ZrFeP (P-62m)

ZrFeP was modelled from ZrCoP (P-62m; itself made from HfRuAs by substitution) by replacing Co by Fe.

How was it computed?
Structure relaxed by PBE in the program GPAW. Relaxed separately: the machine-learned potential SevenNet-l3i5.

Computing times, on virtual CPUs of a shared server
Method | k-points | One run
PBE (GPAW) | 6×6×8 | 1.8 min on 6 CPUs
SevenNet-l3i5 | n/a | under 1 s on 1 CPU
One run is the wall time to compute the 9-atom cell from scratch, at fixed geometry with those k-points, plus any analysis of its bands, orbitals and charges, which differs between methods.

The density of states is a broadened average over interpolated bands, and can be 20% or more from the value at the Fermi level itself. The formation energy's elemental references include orthorhombic P. The spins were started parallel, and another order may lie lower.

Where are the atoms?
The crystal is hexagonal (P-62m). Its primitive cell in fractional coordinates:
a, b, c = 6.426, 6.426, 3.592 Å; α, β, γ = 90°, 90°, 120°
P 0.6667 0.3333 0
P 0.3333 0.6667 0
P 0 0 0.5
Fe 0.7543 0.7543 0
Fe 0.2457 0 0
Fe 0 0.2457 0
Zr 0.4093 0.4093 0.5
Zr 0.5907 0 0.5
Zr 0 0.5907 0.5

What is known of its stability?
At 0 K, SevenNet-l3i5 finds no imaginary vibration in a supercell of 72 atoms.

What does the calculation predict?
Property | PBE | SevenNet-l3i5
Formation energy (eV/atom) | −1.040 | −1.046
Spin moment per atom (μB) | 0.39 | n/a
Volume per atom (Å³) | 14.27 | 14.22
Bulk modulus (GPa) | n/a | 221
Density of states at E_F (states/eV per atom) | 0.51 | n/a

It has no band gap in PBE, and the states at the Fermi level are mainly Fe d.